Relaxed structures: NbMo

Films of NbMo with (010) faces were cut to different thicknesses. Each has the bulk's composition, and bare surfaces. Indices refer to the conventional cell of the ordered crystal (Cmmm). On the cubic axes of the simpler crystal in which Mo and Nb aren't told apart, (010) is of the type {110}. The in-plane lattice was held at the bulk's, and all atoms relaxed.

The (010) surface of NbMo (Cmmm), 4.6 Å film, relaxed in PBE (Quantum ESPRESSO):
4
Lattice="4.5265 0 0 0 3.2332 0 0 0 15.2981" pbc="T T F"
Nb 0 1.617 6.501
Mo 2.263 0 6.669
Mo 2.263 1.617 8.629
Nb 0 0 8.797

The (010) surface of NbMo (Cmmm), 9.2 Å film, relaxed in PBE (Quantum ESPRESSO):
8
Lattice="4.5265 0 0 0 3.2332 0 0 0 19.8943" pbc="T T F"
Nb 0 1.617 6.492
Mo 2.263 0 6.638
Nb 0 0 8.785
Mo 2.263 1.617 8.783
Mo 2.263 0 11.112
Nb 0 1.617 11.11
Mo 2.263 1.617 13.256
Nb 0 0 13.402

The (010) surface of NbMo (Cmmm), 13.8 Å film, relaxed in PBE (Quantum ESPRESSO):
12
Lattice="4.5265 0 0 0 3.2332 0 0 0 24.4905" pbc="T T F"
Nb 0 1.617 6.49
Mo 2.263 0 6.638
Nb 0 0 8.78
Mo 2.263 1.617 8.783
Mo 2.263 0 11.107
Nb 0 1.617 11.099
Nb 0 0 13.391
Mo 2.263 1.617 13.383
Mo 2.263 0 15.708
Nb 0 1.617 15.71
Mo 2.263 1.617 17.852
Nb 0 0 18.001

The (010) surface of NbMo (Cmmm), 18.4 Å film, relaxed in PBE (Quantum ESPRESSO):
16
Lattice="4.5265 0 0 0 3.2332 0 0 0 29.0867" pbc="T T F"
Nb 0 1.617 6.492
Mo 2.263 0 6.643
Nb 0 0 8.782
Mo 2.263 1.617 8.785
Mo 2.263 0 11.108
Nb 0 1.617 11.097
Nb 0 0 13.387
Mo 2.263 1.617 13.39
Mo 2.263 0 15.697
Nb 0 1.617 15.7
Nb 0 0 17.99
Mo 2.263 1.617 17.978
Mo 2.263 0 20.301
Nb 0 1.617 20.305
Mo 2.263 1.617 22.443
Nb 0 0 22.595
